Trigonal GaSc3N3As from first principles

GaSc3N3As was derived from GaAl3N3As (P3m1; itself made from AlN by substitution) by replacing Al by Sc.

How was it computed?
The geometry is from r2SCAN (VASP, 520 eV cutoff) under symmetry constraints. Single-point runs followed with RPA@r2SCAN (VASP). Values from PBEsol (Quantum ESPRESSO) follow a separate relaxation.

Computing times, on virtual CPUs of a shared Intel Xeon server
Method | k-points | One run
r2SCAN (VASP) | 8×8×2 | not given
PBEsol (Quantum ESPRESSO) | 8×8×2 | 3.1 min on 2 CPUs
SCAN+rVV10 (VASP) | 8×8×2 | not given
HSE06 (VASP) | 12×12×4 | not given
RPA@r2SCAN (VASP) | n/a | not given
One run is the wall time to compute the 8-atom cell from scratch, at fixed geometry with those k-points, plus any analysis of its bands, orbitals and charges, which differs between methods. HSE06 (VASP) takes its exact exchange from every second k-point along each axis. The RPA's time for a cell covers about twenty starts of its program, on the primitive cell and several k-meshes, which count as one run.

A machine-learned potential finds that this structure, once disturbed, distorts and gains at least 69 meV per atom. The RPA's numerical error is about 5 meV per atom in a crystal with a clear gap and 15 in one without, or at times three times that, so it doesn't resolve smaller differences.

Where are the atoms?
data_GaSc3N3As
_symmetry_space_group_name_H-M 'P3m1'
_symmetry_Int_Tables_number 156
_cell_length_a 3.582
_cell_length_b 3.582
_cell_length_c 11.694
_cell_angle_alpha 90
_cell_angle_beta 90
_cell_angle_gamma 120
loop_
_atom_site_label
_atom_site_fract_x
_atom_site_fract_y
_atom_site_fract_z
N1 0.6667 0.3333 0.4562
N2 0.3333 0.6667 0.2263
N3 0.3333 0.6667 0.6559
Sc1 0.6667 0.3333 0.2753
Sc2 0.6667 0.3333 0.6924
Sc3 0.3333 0.6667 0.0413
Ga1 0.3333 0.6667 0.4916
As1 0.6667 0.3333 0.9209

Ga has 4 N at 1.92 to 2.11 Å.

What does the calculation predict?
Formation energy (eV/atom): r2SCAN gives −1.188, PBEsol gives −1.066, RPA@r2SCAN gives −1.045
Volume per atom (Å³): r2SCAN gives 16.24, PBEsol gives 15.84

It has no band gap in r2SCAN.

What is known of its stability?
At 0 K, the machine-learned potential PET-MAD-S 1.6 finds no imaginary vibration in a supercell of 32 atoms.